Crystal record: K5Mn3O6 (I-42d)

The starting structure is that of Rb5Fe3O6 (I-42d), with Fe replaced by Mn, and Rb replaced by K.

Method
VASP relaxed the atoms and the lattice in PBE+U, with PBE PAW potentials (O, K_sv, Mn_pv), a 520 eV cutoff, Gaussian smearing of 0.05 eV, U = 3.9 eV on Mn d and 4×4×4 k-points along the computed cell's own vectors. r2SCAN was run once at that geometry, with no U, from the same starting spins. The spins are collinear and spin–orbit coupling is left out, so no moment has an orbital part. An atom's moment is the part within a sphere round it, so the atoms' moments needn't add up to the cell's. In a test, such moments on V to Ni lay typically 0.2 to 0.4 μB from measured ordered moments. In a test, a search of spin orders like the one below ended with antiparallel spins for three in four known antiferromagnets, and with parallel ones for seven in eight ferromagnets.

Computing times, on virtual CPUs of a shared Intel Xeon server
Method | k-points | Work | Runs | Total CPU time
PBE+U (VASP) | 4×4×4 | 1 cell of 28 atoms, relaxed | 5 | 8.8 h
r2SCAN (VASP) | 4×4×4 | 1 cell of 28 atoms, fixed geometry | 1 | 2.1 h
A total includes any relaxation, mostly from another method's geometry, and further runs for band edges, spin states, other properties or references, whose cells and meshes can differ.

In a metal, r2SCAN tends to overstate moments. The PBE+U formation energy is against the pure elements, each relaxed by the same method but with no U on Mn. It includes the fitted corrections of Wang et al. (2021) that the Materials Project uses: −0.687 eV for each O and −1.668 eV for each Mn. In a test on known compounds, such values lay typically 0.05 eV per atom from measured enthalpies, and over 0.18 in one case of ten. It doesn't show whether the crystal is stable against other compounds.

Structure
The crystal is tetragonal, I-42d (No. 122), with a = 8.685 Å, c = 14.349 Å. These and the sites are of the conventional cell, and the computed one has 28 atoms.

Element | Site | Position | Spin moment in PBE+U (μB) | Spin moment in r2SCAN (μB)
O | 16e | 0.0544, 0.1812, 0.4159 | 0.01 | 0.08
O | 8d | 0.0175, 3/4, 0.1250 | 0.00 | 0.07
K | 4a | 0, 0, 0 | 0.01 | 0.01
K | 8c | 0, 0, 0.2415 | 0.00 | 0.00
K | 8d | 0.2809, 1/4, 0.1250 | 0.01 | 0.01
Mn | 8d | 1/4, 0.2624, 0.3750 | 4.27 | 4.08
Mn | 4b | 0, 0, 1/2 | 4.43 | 4.28

Results
Property | Method and value
Net spin moment of the 28-atom cell | PBE+U gives 28.00 μB, r2SCAN gives 28.00 μB
Formation energy | PBE+U gives −1.662 eV/atom
Volume | PBE+U gives 19.33 Å³ per atom

In PBE+U the state given has parallel spins, and no gap or one of under 0.1 eV. Its spins started with sizes of 5 μB on Mn. The crystal was first relaxed from a start with parallel spins, and two other patterns of signs were then tried at that geometry. The first state is the one given. The nearest other had antiparallel spins that don't cancel, with a net moment of 18.45 μB for this cell, and lay 16 meV per atom of Mn above it. An order that wasn't tried may lie lower. The relaxation kept the symmetry of the atoms and their starting spins. Any distortions of under 0.02 Å were then averaged out.